Relaxed structures: CoPd8

In CoPd8, a fraction x of the Pd atoms was replaced by Cu. Every composition used one cell of 9 atoms with 8 of these sites, and the atoms and the lattice relaxed.

CoPd8 (I4/mmm), spin-polarized, relaxed in PBEsol (VASP):
{"group": "I4/mmm", "cell": {"a": 8.167, "c": 3.828}, "sites": [["Co", "2a", 0, 0, 0], ["Pd", "8h", 0.1629, 0.1629, 0.5], ["Pd", "8i", 0, 0.3295, 0]]}
